Crystal record: ZnGePAs (Cc)

This crystal was modelled from BeGePAs (Cc) by replacing Be by Zn.

HSE06: hybrid DFT (our DFT code), gave the structure
r2SCAN: meta-GGA DFT (our DFT code), relaxed for itself
HSEsol+SOC: hybrid DFT (our DFT code), relaxed for itself

Computing times, on virtual CPUs of a shared AMD EPYC server
Method | k-points | One run
HSE06 (our DFT code) | 6×6×5 | 3.5 min on 4 CPUs
r2SCAN (our DFT code) | 6×6×5 | 1.9 min on 1 CPU
MS-PBEl (VASP) | 6×6×5 | not given
HSEsol+SOC (our DFT code) | 3×3×3 | 4.1 min on 4 CPUs
One run is the wall time to compute the 8-atom cell from scratch, at fixed geometry with those k-points, plus any analysis of its bands, orbitals and charges, which differs between methods. Semilocal runs correct the energies, forces and stresses of HSEsol+SOC (our DFT code) for a coarse k-mesh, and a single run's time leaves them out.

The formation energy's elemental references include orthorhombic P. HSEsol is HSE06's screened hybrid on PBEsol in place of PBE. A review of the runs doubts the band gap from LDA (GPAW, local orbitals), as the result may owe much to the strain of another method's geometry.

The crystal is monoclinic (Cc). Its primitive cell in JSON:
{"lattice_angstrom": [[3.9505, -3.9511, 0.011], [3.9505, 3.9511, 0.011], [-3.9293, 0.0, 5.4717]], "species": ["Zn", "Zn", "P", "P", "Ge", "Ge", "As", "As"], "fractional": [[0.8655, 0.134, 0.9999], [0.134, 0.8655, 0.4999], [0.7501, 0.5093, 0.2503], [0.5093, 0.7501, 0.7503], [0.6333, 0.3929, 0.5001], [0.3929, 0.6333, 0.0001], [0.009, 0.2609, 0.7498], [0.2609, 0.009, 0.2498]]}

Zn has 2 As at 2.47 and 2 P at 2.38 Å; Ge has 2 As at 2.43 and 2 P at 2.34 Å.

At 0 K, HSE06 finds no imaginary vibration at the zone centre.

Property | HSE06 | r2SCAN | HSEsol+SOC
Band gap (eV) | 1.61 | 1.15 | 1.57
Formation energy (eV/atom) | −0.256 | −0.257 | n/a
Volume per atom (Å³) | 21.39 | 21.16 | 20.79
Bulk modulus (GPa) | n/a | n/a | 82
Harmonic-mean hole mass (m_e) | n/a | 0.17 | 0.19
Shear modulus (GPa) | n/a | n/a | 50

Local-orbital LDA in the program GPAW disagrees on the band gap, giving 0.57 eV. The machine-learned potential PET-OMAD-S+D3(BJ) disagrees on the formation energy, giving −0.122 eV/atom.